Trigonal Hf2SnS5Te from first principles

The starting structure is that of HfS2 (P-3m1), with 1/3 of the Hf replaced by Sn and 1/6 of the S replaced by Te in one ordered arrangement.

Structure relaxed by r2SCAN+D3(BJ) in the program VASP. Relaxed separately: rev-vdW-DF2 (VASP).

Computing times, on virtual CPUs of a shared Intel Xeon server
Method | k-points | One run
r2SCAN+D3(BJ) (VASP) | 9×9×2 | not given
r2SCAN+D3(BJ) (GPAW) | 9×9×2 | 2.1 min on 6 CPUs
rev-vdW-DF2 (VASP) | 9×9×2 | not given
r2SCAN (VASP) | 9×9×2 | not given
HSE12s (VASP) | 8×8×2 | not given
HSE06+D3(BJ) (VASP) | 8×8×2 | not given
One run is the wall time to compute the 9-atom cell from scratch, at fixed geometry with those k-points, plus any analysis of its bands, orbitals and charges, which differs between methods. HSE06+D3(BJ) (VASP) takes its exact exchange from every second k-point along each axis.

The formation energy's elemental references include the S8 molecule. The density of states is a broadened average over interpolated bands, and can be 20% or more from the value at the Fermi level itself. A review of the runs doubts the density of states from r2SCAN+D3(BJ) (VASP), r2SCAN (VASP), HSE12s (VASP) and HSE06+D3(BJ) (VASP), as the average over energy may be far from the value at the Fermi level itself, and can even change the other way.

data_Hf2SnS5Te
_symmetry_space_group_name_H-M 'P3m1'
_symmetry_Int_Tables_number 156
_cell_length_a 3.683
_cell_length_b 3.683
_cell_length_c 18.183
_cell_angle_alpha 90
_cell_angle_beta 90
_cell_angle_gamma 120
loop_
_atom_site_label
_atom_site_fract_x
_atom_site_fract_y
_atom_site_fract_z
S1 0.6667 0.3333 0.2471
S2 0.3333 0.6667 0.0821
S3 0.3333 0.6667 0.4018
S4 0.6667 0.3333 0.9221
S5 0.3333 0.6667 0.7575
Sn1 0 0 0.0022
Te1 0.6667 0.3333 0.5788
Hf1 0 0 0.3242
Hf2 0 0 0.6843

Formation energy (eV/atom): r2SCAN+D3(BJ) gives −1.291, rev-vdW-DF2 gives −1.164
Volume per atom (Å³): r2SCAN+D3(BJ) gives 23.74, rev-vdW-DF2 gives 23.53
Density of states at E_F (states/eV per atom): r2SCAN+D3(BJ) gives 0.13, rev-vdW-DF2 gives 0.15

It has no band gap in r2SCAN+D3(BJ). It has none in HSE12s or HSE06+D3(BJ) either.